Relaxed structures: TiNbO4

A uniaxial stress strained TiNbO4 along [001]. Positive strain is tensile. Indices refer to the conventional cell of the ordered crystal (Cmmm). On the tetragonal axes of the simpler crystal in which Ti and Nb aren't told apart, [001] is of the type <001>. The atoms and the rest of the lattice relaxed, so that the only stress is the imposed one.

TiNbO4 (Cmmm), +1% uniaxial strain along [001], relaxed in PBE (VASP):
{"group": "Cmmm", "cell": {"a": 6.666, "b": 6.794, "c": 3.017}, "sites": [["Nb", "2c", 0, 0.5, 0.5], ["O", "4h", 0.1961, 0, 0.5], ["O", "4i", 0, 0.297, 0], ["Ti", "2a", 0, 0, 0]]}

TiNbO4 (Cmmm), +2% uniaxial strain along [001], relaxed in PBE (VASP):
{"group": "Cmmm", "cell": {"a": 6.649, "b": 6.767, "c": 3.047}, "sites": [["Nb", "2c", 0, 0.5, 0.5], ["O", "4h", 0.1955, 0, 0.5], ["O", "4i", 0, 0.2983, 0], ["Ti", "2a", 0, 0, 0]]}

TiNbO4 (Cmmm), +3% uniaxial strain along [001], relaxed in PBE (VASP):
{"group": "Cmmm", "cell": {"a": 6.632, "b": 6.74, "c": 3.077}, "sites": [["Nb", "2c", 0, 0.5, 0.5], ["O", "4h", 0.195, 0, 0.5], ["O", "4i", 0, 0.2995, 0], ["Ti", "2a", 0, 0, 0]]}

TiNbO4 (Cmmm), +3% uniaxial strain along [001], other dimensions held, relaxed in PBE (VASP):
{"group": "Cmmm", "cell": {"a": 6.683, "b": 6.822, "c": 3.077}, "sites": [["Nb", "2c", 0, 0.5, 0.5], ["O", "4h", 0.195, 0, 0.5], ["O", "4i", 0, 0.3004, 0], ["Ti", "2a", 0, 0, 0]]}
